Computed properties of Cs2CdClF3 (Immm)

This crystal was derived from Cs2CdCl4 (I4/mmm) by replacing 75% of the Cl by F in an ordered pattern.

VASP relaxed the cell in PBE, with PBE PAW potentials (F, Cl, Cd, Cs_sv), a 520 eV cutoff, Gaussian smearing of 0.02 eV. That geometry also served for the hybrid PBE0@PBE (GPAW) and LDA (GPAW). A copy was also relaxed with the machine-learned potential SevenNet-l3i5.

Computing times, on virtual CPUs of a shared server
Method | k-points | One run
PBE (VASP) | 5×5×5 | not given
LDA (GPAW) | 5×5×5 | 7.3 min on 2 CPUs
PBE0@PBE (GPAW) | 3×3×3 | 4.1 min on 2 CPUs
SevenNet-l3i5 | n/a | 3 s on 1 CPU
One run is the wall time to compute the 7-atom cell from scratch, at fixed geometry with those k-points, plus any analysis of its bands, orbitals and charges, which differs between methods.

A machine-learned potential finds that this structure, once disturbed, distorts and gains at least 33 meV per atom. The PBE0@PBE k-mesh misses a band edge, which was reached by a step of 0.31 eV along the PBE bands.

The crystal is orthorhombic (Immm). Its primitive cell in fractional coordinates:
a, b, c = 5.192, 4.639, 8.345 Å; α, β, γ = 106.14°, 71.88°, 90°
F 0.1496 0.8504 0.7008
F 0.8504 0.1496 0.2992
F 0 0.5 0
Cl 0.5 0 0
Cd 0 0 0
Cs 0.3418 0.6582 0.3164
Cs 0.6582 0.3418 0.6836

Cd has 2 Cl at 2.60 and 4 F at 2.27 to 2.32 Å.

At 0 K, PBE finds a vibration that is very soft or unstable.

Property | Method and value
Band gap (eV) | PBE gives 3.55, PBE0@PBE gives 5.98, LDA gives 3.22
Formation energy (eV/atom) | PBE gives −2.241, SevenNet-l3i5 gives −2.275
Volume per atom (Å³) | PBE gives 26.10, SevenNet-l3i5 gives 26.37
Harmonic-mean electron mass (m_e) | LDA gives 0.495
Harmonic-mean hole mass (m_e) | LDA gives 0.89

In PBE the gap is indirect; the valence edge is mainly F p, Cl p and Cd d.